Relaxed structures: SbTaF8

In SbTaF8, every Ta atom was replaced by V or Nb. Each began in the structure of SbTaF8, and the atoms and the lattice relaxed within its symmetry.

SbVF8 (C2/m), held on the lattice of SbTaF8, spin-polarized, relaxed in PBE+D3(BJ) (VASP):
{"group": "C2/m", "cell": {"a": 9.002, "b": 4.203, "c": 9.066, "beta": 118.89}, "sites": [["F", "2b", 0, 0.5, 0], ["F", "2d", 0, 0.5, 0.5], ["F", "4i", 0.0105, 0, 0.3005], ["F", "4i", 0.2216, 0, 0.6147], ["F", "4i", 0.2477, 0.5, 0.8773], ["Sb", "2a", 0, 0, 0], ["V", "2c", 0, 0, 0.5]]}
